Relaxed structures: YGaAl2

In YGaAl2, one Al atom in 16 was replaced by Zn, In or Tl. All runs used one cell of 32 atoms, in which the atoms and the lattice relaxed.

YGaAl2 (P4/mmm), relaxed in r2SCAN+rVV10:
{"group": "P4/mmm", "cell": {"a": 4.214, "c": 4.246}, "sites": [["Al", "2e", 0, 0.5, 0.5], ["Ga", "1c", 0.5, 0.5, 0], ["Y", "1a", 0, 0, 0]]}

Zn substituting for Al in YGaAl2 (P4/mmm), 1 in 16, relaxed in r2SCAN:
{"group": "Fmmm", "cell": {"a": 8.527, "b": 16.865, "c": 16.893}, "sites": [["Al", "4b", 0, 0, 0.5], ["Al", "8c", 0, 0.25, 0.25], ["Al", "8h", 0, 0.2495, 0], ["Al", "8i", 0, 0, 0.2513], ["Al", "16m", 0, 0.1235, 0.1246], ["Al", "16m", 0, 0.1252, 0.3752], ["Ga", "16j", 0.25, 0.25, 0.1248], ["Ga", "16n", 0.2493, 0, 0.3753], ["Y", "16k", 0.25, 0.125, 0.25], ["Y", "16o", 0.2497, 0.125, 0.5], ["Zn", "4a", 0, 0, 0]]}

Zn substituting for Al in YGaAl2 (P4/mmm), 1 in 16, relaxed in PBEsol:
{"group": "Fmmm", "cell": {"a": 8.474, "b": 16.754, "c": 16.775}, "sites": [["Al", "4b", 0, 0, 0.5], ["Al", "8c", 0, 0.25, 0.25], ["Al", "8h", 0, 0.2494, 0], ["Al", "8i", 0, 0, 0.2513], ["Al", "16m", 0, 0.1232, 0.1244], ["Al", "16m", 0, 0.1252, 0.3751], ["Ga", "16j", 0.25, 0.25, 0.1249], ["Ga", "16n", 0.2497, 0, 0.1246], ["Y", "16k", 0.25, 0.125, 0.25], ["Y", "16o", 0.2494, 0.1251, 0.5], ["Zn", "4a", 0, 0, 0]]}

Zn substituting for Al in YGaAl2 (P4/mmm), 1 in 16, relaxed in r2SCAN+rVV10:
{"group": "Fmmm", "cell": {"a": 8.5, "b": 16.818, "c": 16.847}, "sites": [["Al", "4b", 0, 0, 0.5], ["Al", "8c", 0, 0.25, 0.25], ["Al", "8h", 0, 0.2495, 0], ["Al", "8i", 0, 0, 0.2513], ["Al", "16m", 0, 0.1234, 0.1246], ["Al", "16m", 0, 0.1252, 0.3752], ["Ga", "16j", 0.25, 0.25, 0.1248], ["Ga", "16n", 0.2498, 0, 0.3753], ["Y", "16k", 0.25, 0.125, 0.25], ["Y", "16o", 0.2496, 0.125, 0.5], ["Zn", "4a", 0, 0, 0]]}

Zn substituting for Al in YGaAl2 (P4/mmm), 1 in 16, relaxed in HSE06:
{"group": "Fmmm", "cell": {"a": 8.53, "b": 16.902, "c": 16.923}, "sites": [["Al", "4b", 0, 0, 0.5], ["Al", "8c", 0, 0.25, 0.25], ["Al", "8h", 0, 0.2494, 0], ["Al", "8i", 0, 0, 0.2513], ["Al", "16m", 0, 0.1239, 0.1247], ["Al", "16m", 0, 0.1251, 0.3751], ["Ga", "16j", 0.25, 0.25, 0.1249], ["Ga", "16n", 0.2498, 0, 0.3754], ["Y", "16k", 0.25, 0.125, 0.25], ["Y", "16o", 0.2491, 0.1253, 0.5], ["Zn", "4a", 0, 0, 0]]}

In substituting for Al in YGaAl2 (P4/mmm), 1 in 16, relaxed in r2SCAN:
{"group": "Fmmm", "cell": {"a": 8.604, "b": 16.909, "c": 16.979}, "sites": [["Al", "4a", 0, 0, 0], ["Al", "8c", 0, 0.25, 0.25], ["Al", "8h", 0, 0.2471, 0.5], ["Al", "8i", 0, 0, 0.2501], ["Al", "16m", 0, 0.1252, 0.1255], ["Al", "16m", 0, 0.1262, 0.3708], ["Ga", "16k", 0.25, 0.1253, 0.25], ["Ga", "16o", 0.2355, 0.1262, 0], ["In", "4b", 0, 0, 0.5], ["Y", "16j", 0.25, 0.25, 0.125], ["Y", "16n", 0.2481, 0, 0.1262]]}

In substituting for Al in YGaAl2 (P4/mmm), 1 in 16, relaxed in PBEsol:
{"group": "Fmmm", "cell": {"a": 8.55, "b": 16.797, "c": 16.857}, "sites": [["Al", "4a", 0, 0, 0], ["Al", "8c", 0, 0.25, 0.25], ["Al", "8h", 0, 0.2469, 0.5], ["Al", "8i", 0, 0, 0.2504], ["Al", "16m", 0, 0.1254, 0.1257], ["Al", "16m", 0, 0.126, 0.3715], ["Ga", "16k", 0.25, 0.1253, 0.25], ["Ga", "16o", 0.2379, 0.1262, 0], ["In", "4b", 0, 0, 0.5], ["Y", "16j", 0.25, 0.25, 0.1251], ["Y", "16n", 0.2477, 0, 0.1262]]}

In substituting for Al in YGaAl2 (P4/mmm), 1 in 16, relaxed in r2SCAN+rVV10:
{"group": "Fmmm", "cell": {"a": 8.566, "b": 16.867, "c": 16.936}, "sites": [["Al", "4a", 0, 0, 0], ["Al", "8c", 0, 0.25, 0.25], ["Al", "8h", 0, 0.2472, 0.5], ["Al", "8i", 0, 0, 0.2502], ["Al", "16m", 0, 0.1253, 0.1255], ["Al", "16m", 0, 0.1261, 0.3711], ["Ga", "16k", 0.25, 0.1253, 0.25], ["Ga", "16o", 0.2366, 0.1262, 0], ["In", "4b", 0, 0, 0.5], ["Y", "16j", 0.25, 0.25, 0.1251], ["Y", "16n", 0.248, 0, 0.1262]]}

In substituting for Al in YGaAl2 (P4/mmm), 1 in 16, relaxed in HSE06:
{"group": "Fmmm", "cell": {"a": 8.601, "b": 16.94, "c": 17.01}, "sites": [["Al", "4b", 0, 0, 0.5], ["Al", "8c", 0, 0.25, 0.25], ["Al", "8h", 0, 0.2467, 0], ["Al", "8i", 0, 0, 0.2498], ["Al", "16m", 0, 0.1253, 0.3743], ["Al", "16m", 0, 0.1261, 0.1287], ["Ga", "16k", 0.25, 0.1253, 0.25], ["Ga", "16o", 0.2368, 0.1261, 0.5], ["In", "4a", 0, 0, 0], ["Y", "16j", 0.25, 0.25, 0.1251], ["Y", "16n", 0.2478, 0, 0.3736]]}

Tl substituting for Al in YGaAl2 (P4/mmm), 1 in 16, relaxed in r2SCAN:
{"group": "Fmmm", "cell": {"a": 8.652, "b": 16.906, "c": 16.985}, "sites": [["Al", "4a", 0, 0, 0], ["Al", "8c", 0, 0.25, 0.25], ["Al", "8h", 0, 0.2455, 0.5], ["Al", "8i", 0, 0, 0.2498], ["Al", "16m", 0, 0.1252, 0.1261], ["Al", "16m", 0, 0.127, 0.3689], ["Ga", "16k", 0.25, 0.1252, 0.25], ["Ga", "16o", 0.2268, 0.1269, 0], ["Tl", "4b", 0, 0, 0.5], ["Y", "16j", 0.25, 0.25, 0.1251], ["Y", "16n", 0.2485, 0, 0.1262]]}

Tl substituting for Al in YGaAl2 (P4/mmm), 1 in 16, relaxed in PBEsol:
{"group": "Fmmm", "cell": {"a": 8.586, "b": 16.8, "c": 16.867}, "sites": [["Al", "4a", 0, 0, 0], ["Al", "8c", 0, 0.25, 0.25], ["Al", "8h", 0, 0.2454, 0.5], ["Al", "8i", 0, 0, 0.2504], ["Al", "16m", 0, 0.1254, 0.1262], ["Al", "16m", 0, 0.1266, 0.3701], ["Ga", "16k", 0.25, 0.1252, 0.25], ["Ga", "16o", 0.2316, 0.1269, 0], ["Tl", "4b", 0, 0, 0.5], ["Y", "16j", 0.25, 0.25, 0.1251], ["Y", "16n", 0.2475, 0, 0.1262]]}

Tl substituting for Al in YGaAl2 (P4/mmm), 1 in 16, relaxed in r2SCAN+rVV10:
{"group": "Fmmm", "cell": {"a": 8.614, "b": 16.865, "c": 16.941}, "sites": [["Al", "4b", 0, 0, 0.5], ["Al", "8c", 0, 0.25, 0.25], ["Al", "8h", 0, 0.2456, 0], ["Al", "8i", 0, 0, 0.25], ["Al", "16m", 0, 0.1252, 0.374], ["Al", "16m", 0, 0.1269, 0.1307], ["Ga", "16k", 0.25, 0.1252, 0.25], ["Ga", "16o", 0.2287, 0.1269, 0.5], ["Tl", "4a", 0, 0, 0], ["Y", "16j", 0.25, 0.25, 0.1251], ["Y", "16n", 0.2482, 0, 0.3739]]}

Tl substituting for Al in YGaAl2 (P4/mmm), 1 in 16, relaxed in HSE06:
{"group": "Fmmm", "cell": {"a": 8.644, "b": 16.941, "c": 17.018}, "sites": [["Al", "4a", 0, 0, 0], ["Al", "8c", 0, 0.25, 0.25], ["Al", "8h", 0, 0.245, 0.5], ["Al", "8i", 0, 0, 0.25], ["Al", "16m", 0, 0.1252, 0.1264], ["Al", "16m", 0, 0.1268, 0.3697], ["Ga", "16k", 0.25, 0.1252, 0.25], ["Ga", "16o", 0.2296, 0.1268, 0], ["Tl", "4b", 0, 0, 0.5], ["Y", "16j", 0.25, 0.25, 0.1251], ["Y", "16n", 0.248, 0, 0.1263]]}
